Relaxed structures: YLuCl6

A uniaxial stress strained YLuCl6 along [100]. Positive strain is tensile. Indices refer to the conventional cell of the ordered crystal (C2). The atoms and the rest of the lattice relaxed, so that the only stress is the imposed one.

YLuCl6 (C2), -1% uniaxial strain along [100], relaxed in PBE+D3(BJ):
{"group": "C2", "cell": {"a": 6.701, "b": 11.74, "c": 6.374, "beta": 110.33}, "sites": [["Cl", "4c", 0.2216, 0.9971, 0.2489], ["Cl", "4c", 0.2398, 0.8229, 0.7578], ["Cl", "4c", 0.2471, 0.1801, 0.7564], ["Lu", "2a", 0, 0.8345, 0], ["Y", "2a", 0, 0.1653, 0]]}

YLuCl6 (C2), -0.5% uniaxial strain along [100], relaxed in PBE+D3(BJ):
{"group": "C2", "cell": {"a": 6.735, "b": 11.71, "c": 6.375, "beta": 110.47}, "sites": [["Cl", "4c", 0.2207, 0.9972, 0.2493], ["Cl", "4c", 0.2387, 0.8232, 0.758], ["Cl", "4c", 0.2462, 0.1797, 0.7566], ["Lu", "2a", 0, 0.834, 0], ["Y", "2a", 0, 0.1658, 0]]}

YLuCl6 (C2), +0.5% uniaxial strain along [100], relaxed in PBE+D3(BJ):
{"group": "C2", "cell": {"a": 6.803, "b": 11.651, "c": 6.378, "beta": 110.75}, "sites": [["Cl", "4c", 0.2188, 0.9972, 0.2501], ["Cl", "4c", 0.2366, 0.8237, 0.7582], ["Cl", "4c", 0.2444, 0.1791, 0.7572], ["Lu", "2a", 0, 0.8331, 0], ["Y", "2a", 0, 0.1668, 0]]}

YLuCl6 (C2), +1% uniaxial strain along [100], relaxed in PBE+D3(BJ):
{"group": "C2", "cell": {"a": 6.836, "b": 11.622, "c": 6.38, "beta": 110.88}, "sites": [["Cl", "4c", 0.2179, 0.9973, 0.2505], ["Cl", "4c", 0.2355, 0.8239, 0.7584], ["Cl", "4c", 0.2435, 0.1788, 0.7575], ["Lu", "2a", 0, 0.8326, 0], ["Y", "2a", 0, 0.1674, 0]]}

YLuCl6 (C2), +1% uniaxial strain along [100], other dimensions held, relaxed in PBE+D3(BJ):
{"group": "C2", "cell": {"a": 6.836, "b": 11.681, "c": 6.385, "beta": 110.8}, "sites": [["Cl", "4c", 0.2168, 0.9973, 0.2498], ["Cl", "4c", 0.2359, 0.823, 0.7587], ["Cl", "4c", 0.2438, 0.1797, 0.7577], ["Lu", "2a", 0, 0.833, 0], ["Y", "2a", 0, 0.167, 0]]}
